Relaxed structures: Co2MnGa

In Co2MnGa, one Ga atom in 8 was replaced by Al, Si or Sn. All runs used one cell of 32 atoms, in which the atoms and the lattice relaxed.

Al substituting for Ga in Co2MnGa (Fm-3m), 1 in 8, spin-polarized, relaxed in PBEsol:
{"group": "Fm-3m", "cell": {"a": 11.265}, "sites": [["Al", "4b", 0, 0, 0.5], ["Co", "32f", 0.1247, 0.1247, 0.3753], ["Co", "32f", 0.125, 0.125, 0.125], ["Ga", "4a", 0, 0, 0], ["Ga", "24d", 0, 0.25, 0.25], ["Mn", "8c", 0.25, 0.25, 0.25], ["Mn", "24e", 0, 0, 0.2503]]}

Al substituting for Ga in Co2MnGa (Fm-3m), 1 in 8, spin-polarized, relaxed in r2SCAN:
{"group": "Fm-3m", "cell": {"a": 11.352}, "sites": [["Al", "4b", 0, 0, 0.5], ["Co", "32f", 0.1247, 0.1247, 0.3753], ["Co", "32f", 0.1249, 0.1249, 0.1249], ["Ga", "4a", 0, 0, 0], ["Ga", "24d", 0, 0.25, 0.25], ["Mn", "8c", 0.25, 0.25, 0.25], ["Mn", "24e", 0, 0, 0.2506]]}

Si substituting for Ga in Co2MnGa (Fm-3m), 1 in 8, spin-polarized, relaxed in PBEsol:
{"group": "Fm-3m", "cell": {"a": 11.247}, "sites": [["Co", "32f", 0.1221, 0.1221, 0.3779], ["Co", "32f", 0.1251, 0.1251, 0.1251], ["Ga", "4a", 0, 0, 0], ["Ga", "24d", 0, 0.25, 0.25], ["Mn", "8c", 0.25, 0.25, 0.25], ["Mn", "24e", 0, 0, 0.2493], ["Si", "4b", 0, 0, 0.5]]}

Si substituting for Ga in Co2MnGa (Fm-3m), 1 in 8, spin-polarized, relaxed in r2SCAN:
{"group": "Fm-3m", "cell": {"a": 11.327}, "sites": [["Co", "32f", 0.1221, 0.1221, 0.3779], ["Co", "32f", 0.1249, 0.1249, 0.1249], ["Ga", "4a", 0, 0, 0], ["Ga", "24d", 0, 0.25, 0.25], ["Mn", "8c", 0.25, 0.25, 0.25], ["Mn", "24e", 0, 0, 0.2495], ["Si", "4b", 0, 0, 0.5]]}

Sn substituting for Ga in Co2MnGa (Fm-3m), 1 in 8, spin-polarized, relaxed in PBEsol:
{"group": "Fm-3m", "cell": {"a": 11.337}, "sites": [["Co", "32f", 0.1251, 0.1251, 0.1251], ["Co", "32f", 0.1282, 0.1282, 0.3718], ["Ga", "4a", 0, 0, 0], ["Ga", "24d", 0, 0.25, 0.25], ["Mn", "8c", 0.25, 0.25, 0.25], ["Mn", "24e", 0, 0, 0.2476], ["Sn", "4b", 0, 0, 0.5]]}

Sn substituting for Ga in Co2MnGa (Fm-3m), 1 in 8, spin-polarized, relaxed in r2SCAN:
{"group": "Fm-3m", "cell": {"a": 11.428}, "sites": [["Co", "32f", 0.1252, 0.1252, 0.1252], ["Co", "32f", 0.128, 0.128, 0.372], ["Ga", "4a", 0, 0, 0], ["Ga", "24d", 0, 0.25, 0.25], ["Mn", "8c", 0.25, 0.25, 0.25], ["Mn", "24e", 0, 0, 0.2476], ["Sn", "4b", 0, 0, 0.5]]}
